Computed properties of YMg5Pd3Zn3 (Imm2)

This crystal was modelled from Sc2PdZn (Fm-3m) by replacing 83.3% of the Sc by Mg in an ordered pattern, then replacing Sc by Y.

Method
PBEsol: plane-wave DFT, gave the structure
HSE06: hybrid DFT, relaxed for itself
PET-OMat-S: machine-learned potential, relaxed for itself

Computing times, on virtual CPUs of a shared Intel Xeon server
Method | k-points | One run
PBEsol | 7×7×7 | 4.1 min on 1 CPU
r2SCAN | 7×7×7 | 3.4 min on 2 CPUs
HSE06 | 7×7×7 | 3.8 min on 16 CPUs
PET-OMat-S | n/a | under 1 s on 1 CPU
One run is the wall time to compute the 12-atom cell from scratch, at fixed geometry with those k-points, plus any analysis of its bands, orbitals and charges, which differs between methods.

HSE06 tends to make a metal's bands too wide and its moments too large, so a GGA is often nearer to measurement. The density of states is a broadened average over interpolated bands, and can be 20% or more from the value at the Fermi level itself.

Structure
{"space_group": "Imm2 (No. 44)", "abc_angstrom": [4.63, 13.777, 6.479], "angles": [90, 90, 90], "sites": [["Mg", "4d", 0, 0.1634, 0.2481], ["Mg", "2b", 0, 0.5, 0.2535], ["Mg", "4d", 0, 0.1696, 0.7494], ["Y", "2b", 0.5, 0, 0.253], ["Zn", "4d", 0, 0.3271, 0.4833], ["Zn", "2a", 0, 0, 0.53], ["Pd", "4d", 0, 0.3301, 0.0087], ["Pd", "2a", 0, 0, 0.9844]]}

Stability
At 0 K, PBEsol finds it unstable, with imaginary vibration at the zone centre (down to 30i cm⁻¹).

Properties
Formation energy (eV/atom): PBEsol gives −0.410, HSE06 gives −0.490, PET-OMat-S gives −0.432
Volume per atom (Å³): PBEsol gives 17.22, HSE06 gives 17.84, PET-OMat-S gives 17.94
Density of states within 0.4 eV of E_F (states/eV per atom): PBEsol gives 0.39, HSE06 gives 0.33
Highest phonon at Γ (cm⁻¹): PBEsol gives 280, PET-OMat-S gives 260

It has no band gap in PBEsol. It has none in HSE06 either.